Relaxed structures: C

Sheets with different numbers of (0001) layers were taken from layered C, stacked as in the bulk. Each sheet stands free in vacuum, and its atoms and in-plane lattice relaxed.

A sheet of C (P63/mmc), 4 layers, relaxed in rev-vdW-DF2 (VASP):
8
Lattice="2.4655 0 0 -1.2328 2.1352 0 0 0 22.9234" pbc="T T F"
C 0 0 6.475
C 1.233 0.712 6.474
C 0 0 9.802
C 0 1.423 9.802
C 0 0 13.122
C 1.233 0.712 13.122
C 0 0 16.449
C 0 1.423 16.449

A sheet of C (P63/mmc), 4 layers, relaxed in LDA (GPAW):
8
Lattice="2.4458 0 0 -1.2229 2.1181 0 0 0 22.9234" pbc="T T F"
C 0 0 6.479
C 1.223 0.706 6.479
C 0 0 9.803
C 0 1.412 9.803
C 0 0 13.121
C 1.223 0.706 13.121
C 0 0 16.444
C 0 1.412 16.445

A sheet of C (P63/mmc), 4 layers, relaxed in r2SCAN+rVV10 (VASP):
8
Lattice="2.4574 0 0 -1.2287 2.1282 0 0 0 22.9234" pbc="T T F"
C 0 0 6.452
C 1.229 0.709 6.451
C 0 0 9.796
C 0 1.419 9.796
C 0 0 13.127
C 1.229 0.709 13.127
C 0 0 16.472
C 0 1.419 16.472
